Relaxed structures: GeSb2Te4

Shear strain was applied to GeSb2Te4 between [1-100] and [0001]. The strain is the decrease of the right angle between them, in hundredths of a radian. Only the atoms relaxed in the strained cells.

GeSb2Te4 (R3m), relaxed in r2SCAN+rVV10 (VASP):
{"group": "R3m", "cell": {"a": 4.227, "c": 42.885}, "sites": [["Ge", "3a", 0, 0, 0.9961], ["Sb", "3a", 0, 0, 0.5142], ["Sb", "3a", 0, 0, 0.7537], ["Te", "3a", 0, 0, 0.1335], ["Te", "3a", 0, 0, 0.3795], ["Te", "3a", 0, 0, 0.63], ["Te", "3a", 0, 0, 0.8877]]}

GeSb2Te4 (R3m), relaxed in rev-vdW-DF2 (Quantum ESPRESSO):
{"group": "R3m", "cell": {"a": 4.244, "c": 42.655}, "sites": [["Ge", "3a", 0, 0, 0.9956], ["Sb", "3a", 0, 0, 0.5149], ["Sb", "3a", 0, 0, 0.7537], ["Te", "3a", 0, 0, 0.1338], ["Te", "3a", 0, 0, 0.3791], ["Te", "3a", 0, 0, 0.629], ["Te", "3a", 0, 0, 0.8888]]}

GeSb2Te4 (R3m), relaxed in BEEF-vdW (VASP):
{"group": "R3m", "cell": {"a": 4.309, "c": 44.578}, "sites": [["Ge", "3a", 0, 0, 0.0051], ["Sb", "3a", 0, 0, 0.2448], ["Sb", "3a", 0, 0, 0.4866], ["Te", "3a", 0, 0, 0.1145], ["Te", "3a", 0, 0, 0.3704], ["Te", "3a", 0, 0, 0.6174], ["Te", "3a", 0, 0, 0.8663]]}

GeSb2Te4 (R3m), relaxed in LDA (SIESTA):
{"group": "R3m", "cell": {"a": 4.21, "c": 41.537}, "sites": [["Ge", "3a", 0, 0, 0.0044], ["Sb", "3a", 0, 0, 0.2466], ["Sb", "3a", 0, 0, 0.4842], ["Te", "3a", 0, 0, 0.1091], ["Te", "3a", 0, 0, 0.3723], ["Te", "3a", 0, 0, 0.6225], ["Te", "3a", 0, 0, 0.866]]}

GeSb2Te4 (R3m), +0.75% shear strain between [1-100] and [0001], relaxed in r2SCAN+rVV10 (VASP):
{"group": "Cm", "cell": {"a": 7.32, "b": 4.226, "c": 14.487, "beta": 99.27}, "sites": [["Ge", "2a", 0.0014, 0, 0.0115], ["Sb", "2a", 0.246, 0, 0.7389], ["Sb", "2a", 0.4883, 0, 0.4574], ["Te", "2a", 0.1169, 0, 0.3369], ["Te", "2a", 0.1186, 0.5, 0.8614], ["Te", "2a", 0.3661, 0, 0.1099], ["Te", "2a", 0.3678, 0.5, 0.5994]]}

GeSb2Te4 (R3m), +0.75% shear strain between [1-100] and [0001], relaxed in rev-vdW-DF2 (Quantum ESPRESSO):
{"group": "Cm", "cell": {"a": 7.351, "b": 4.244, "c": 14.406, "beta": 99.36}, "sites": [["Ge", "2a", 0.002, 0, 0.0132], ["Sb", "2a", 0.2459, 0, 0.739], ["Sb", "2a", 0.4877, 0, 0.4552], ["Te", "2a", 0.1158, 0, 0.3334], ["Te", "2a", 0.119, 0.5, 0.8627], ["Te", "2a", 0.3671, 0, 0.113], ["Te", "2a", 0.3676, 0.5, 0.5988]]}

GeSb2Te4 (R3m), +0.75% shear strain between [1-100] and [0001], relaxed in BEEF-vdW (VASP):
{"group": "Cm", "cell": {"a": 7.463, "b": 4.309, "c": 15.053, "beta": 99.08}, "sites": [["Ge", "2a", 0.0029, 0, 0.0151], ["Sb", "2a", 0.2442, 0, 0.7345], ["Sb", "2a", 0.4893, 0, 0.46], ["Te", "2a", 0.1152, 0.5, 0.8522], ["Te", "2a", 0.1192, 0, 0.3437], ["Te", "2a", 0.3667, 0, 0.111], ["Te", "2a", 0.3676, 0.5, 0.5988]]}

GeSb2Te4 (R3m), +0.75% shear strain between [1-100] and [0001], relaxed in LDA (SIESTA):
{"group": "Cm", "cell": {"a": 7.292, "b": 4.21, "c": 14.04, "beta": 99.54}, "sites": [["Ge", "2a", 0.0023, 0, 0.0132], ["Sb", "2a", 0.2463, 0, 0.7398], ["Sb", "2a", 0.4865, 0, 0.4528], ["Te", "2a", 0.1134, 0, 0.3274], ["Te", "2a", 0.1207, 0.5, 0.8674], ["Te", "2a", 0.3672, 0.5, 0.598], ["Te", "2a", 0.3687, 0, 0.1168]]}

GeSb2Te4 (R3m), +1.5% shear strain between [1-100] and [0001], relaxed in r2SCAN+rVV10 (VASP):
{"group": "Cm", "cell": {"a": 7.32, "b": 4.226, "c": 14.469, "beta": 98.85}, "sites": [["Ge", "2a", 0.4994, 0.5, 0.0114], ["Sb", "2a", 0.2454, 0, 0.7388], ["Sb", "2a", 0.4907, 0, 0.4575], ["Te", "2a", 0.1166, 0.5, 0.8614], ["Te", "2a", 0.1213, 0, 0.3369], ["Te", "2a", 0.3626, 0, 0.1098], ["Te", "2a", 0.3691, 0.5, 0.5994]]}

GeSb2Te4 (R3m), +1.5% shear strain between [1-100] and [0001], relaxed in rev-vdW-DF2 (Quantum ESPRESSO):
{"group": "Cm", "cell": {"a": 7.352, "b": 4.244, "c": 14.389, "beta": 98.95}, "sites": [["Ge", "2a", 0.4997, 0.5, 0.0131], ["Sb", "2a", 0.2456, 0, 0.739], ["Sb", "2a", 0.49, 0, 0.4552], ["Te", "2a", 0.1171, 0.5, 0.8628], ["Te", "2a", 0.1202, 0, 0.3335], ["Te", "2a", 0.3634, 0, 0.1129], ["Te", "2a", 0.3689, 0.5, 0.5988]]}

GeSb2Te4 (R3m), +1.5% shear strain between [1-100] and [0001], relaxed in BEEF-vdW (VASP):
{"group": "Cm", "cell": {"a": 7.463, "b": 4.309, "c": 15.035, "beta": 98.66}, "sites": [["Ge", "2a", 0.0014, 0, 0.0151], ["Sb", "2a", 0.2432, 0, 0.7345], ["Sb", "2a", 0.4917, 0, 0.46], ["Te", "2a", 0.1129, 0.5, 0.8522], ["Te", "2a", 0.1237, 0, 0.3437], ["Te", "2a", 0.3635, 0, 0.111], ["Te", "2a", 0.3687, 0.5, 0.5988]]}

GeSb2Te4 (R3m), +1.5% shear strain between [1-100] and [0001], relaxed in LDA (SIESTA):
{"group": "Cm", "cell": {"a": 7.292, "b": 4.21, "c": 14.022, "beta": 99.12}, "sites": [["Ge", "2a", 0.0004, 0, 0.0132], ["Sb", "2a", 0.246, 0, 0.7398], ["Sb", "2a", 0.4886, 0, 0.4528], ["Te", "2a", 0.1175, 0, 0.3274], ["Te", "2a", 0.1189, 0.5, 0.8673], ["Te", "2a", 0.3654, 0, 0.1168], ["Te", "2a", 0.3684, 0.5, 0.598]]}

GeSb2Te4 (R3m), +2.25% shear strain between [1-100] and [0001], relaxed in r2SCAN+rVV10 (VASP):
{"group": "Cm", "cell": {"a": 7.32, "b": 4.226, "c": 14.452, "beta": 98.43}, "sites": [["Ge", "2a", 0.4974, 0.5, 0.0113], ["Sb", "2a", 0.2449, 0, 0.7389], ["Sb", "2a", 0.4931, 0, 0.4576], ["Te", "2a", 0.1146, 0.5, 0.8614], ["Te", "2a", 0.1257, 0, 0.3371], ["Te", "2a", 0.3591, 0, 0.1096], ["Te", "2a", 0.3703, 0.5, 0.5995]]}

GeSb2Te4 (R3m), +2.25% shear strain between [1-100] and [0001], relaxed in rev-vdW-DF2 (Quantum ESPRESSO):
{"group": "Cm", "cell": {"a": 7.352, "b": 4.244, "c": 14.371, "beta": 98.53}, "sites": [["Ge", "2a", 0.4976, 0.5, 0.013], ["Sb", "2a", 0.2452, 0, 0.739], ["Sb", "2a", 0.4924, 0, 0.4553], ["Te", "2a", 0.1152, 0.5, 0.8628], ["Te", "2a", 0.1246, 0, 0.3336], ["Te", "2a", 0.3599, 0, 0.1127], ["Te", "2a", 0.3701, 0.5, 0.5989]]}

GeSb2Te4 (R3m), +2.25% shear strain between [1-100] and [0001], relaxed in BEEF-vdW (VASP):
{"group": "Cm", "cell": {"a": 7.463, "b": 4.309, "c": 15.017, "beta": 98.24}, "sites": [["Ge", "2a", 0.4986, 0.5, 0.0148], ["Sb", "2a", 0.2428, 0, 0.7346], ["Sb", "2a", 0.4947, 0, 0.4601], ["Te", "2a", 0.1109, 0.5, 0.8523], ["Te", "2a", 0.1286, 0, 0.3439], ["Te", "2a", 0.3593, 0, 0.1107], ["Te", "2a", 0.3702, 0.5, 0.5989]]}

GeSb2Te4 (R3m), +2.25% shear strain between [1-100] and [0001], relaxed in LDA (SIESTA):
{"group": "Cm", "cell": {"a": 7.292, "b": 4.21, "c": 14.005, "beta": 98.7}, "sites": [["Ge", "2a", 0.4985, 0.5, 0.013], ["Sb", "2a", 0.2457, 0, 0.7398], ["Sb", "2a", 0.4906, 0, 0.4529], ["Te", "2a", 0.1173, 0.5, 0.8674], ["Te", "2a", 0.1215, 0, 0.3275], ["Te", "2a", 0.3621, 0, 0.1165], ["Te", "2a", 0.3694, 0.5, 0.5981]]}
